Relaxed structures: Rh4CuAl5

In Rh4CuAl5, every Cu atom was replaced by Ti or Ir. Each began in the structure of Rh4CuAl5, and the atoms and the lattice relaxed within its symmetry.

Rh4TiAl5 (P4/mmm), held on the lattice of Rh4CuAl5, relaxed in r2SCAN:
{"group": "P4/mmm", "cell": {"a": 2.965, "c": 14.969}, "sites": [["Al", "1d", 0.5, 0.5, 0.5], ["Al", "2h", 0.5, 0.5, 0.1151], ["Al", "2h", 0.5, 0.5, 0.3062], ["Rh", "2g", 0, 0, 0.2105], ["Rh", "2g", 0, 0, 0.4036], ["Ti", "1a", 0, 0, 0]]}

Rh4TiAl5 (P4/mmm), held on the lattice of Rh4CuAl5, relaxed in PBEsol:
{"group": "P4/mmm", "cell": {"a": 2.959, "c": 14.948}, "sites": [["Al", "1d", 0.5, 0.5, 0.5], ["Al", "2h", 0.5, 0.5, 0.1145], ["Al", "2h", 0.5, 0.5, 0.306], ["Rh", "2g", 0, 0, 0.2104], ["Rh", "2g", 0, 0, 0.4036], ["Ti", "1a", 0, 0, 0]]}
